Orthorhombic Tm6RhCo from first principles

The starting structure is that of Y6CoNi (Pmc21), with Y replaced by Tm, and Ni replaced by Rh.

VASP relaxed the atoms and the lattice in PBE, with PBE PAW potentials (Co, Rh_pv, Tm_3), a 520 eV cutoff, Gaussian smearing of 0.1 eV and 3×4×4 k-points along the computed cell's own vectors. The spins are collinear and spin–orbit coupling is left out, so no moment has an orbital part. An atom's moment is the part within a sphere round it, so the atoms' moments needn't add up to the cell's.

Computing times, on virtual CPUs of a shared Intel Xeon server
Method | k-points | Work | Runs | Total CPU time
PBE (VASP) | 3×4×4 | 1 cell of 16 atoms, relaxed | 4 | 2.3 h
A total includes any relaxation, mostly from another method's geometry, and further runs for band edges, spin states, other properties or references, whose cells and meshes can differ.

The 4f electrons of Tm are frozen in the core, as in Tm³⁺, so no computed moment includes theirs. By Hund's rules the free ion has 7 μB, from spin and orbit together, and a crystal's field can lower that. The PBE formation energy is against the pure elements, each relaxed by the same method, and has no fitted corrections. In a test on known compounds, such values lay typically 0.05 eV per atom from measured enthalpies, and over 0.18 in one case of ten. It doesn't show whether the crystal is stable against other compounds.

The crystal is orthorhombic, Pmc21 (No. 26), with a = 9.216 Å, b = 6.207 Å, c = 6.990 Å. These and the sites are of the conventional cell, and the computed one has 16 atoms.

Element | Site | Position | Spin moment in PBE, without the 4f electrons of Tm (μB)
Co | 2a | 0, 0.2075, 0.3860 | 0.00
Rh | 2b | 1/2, 0.7001, 0.1129 | 0.00
Tm | 4c | 0.1806, 0.0724, 0.6768 | 0.00
Tm | 4c | 0.3100, 0.4227, 0.3217 | 0.00
Tm | 2a | 0, 0.3874, 0.0402 | 0.00
Tm | 2b | 1/2, 0.1164, 0.9639 | 0.00

Net spin moment of the 16-atom cell, without the 4f electrons of Tm: PBE gives 0.00 μB
Formation energy: PBE gives −0.370 eV/atom
Volume: PBE gives 24.99 Å³ per atom

In PBE the state given has no atom with a moment of 0.1 μB or more, and no gap or one of under 0.1 eV. Its spins started with sizes of 2.5 μB on Co. The crystal was first relaxed from a start with parallel spins, and one other pattern of signs was then tried at that geometry. That ended with much the same moments as the first. An order that wasn't tried may lie lower. The relaxation kept the symmetry of the atoms and their starting spins. Any distortions of under 0.02 Å were then averaged out.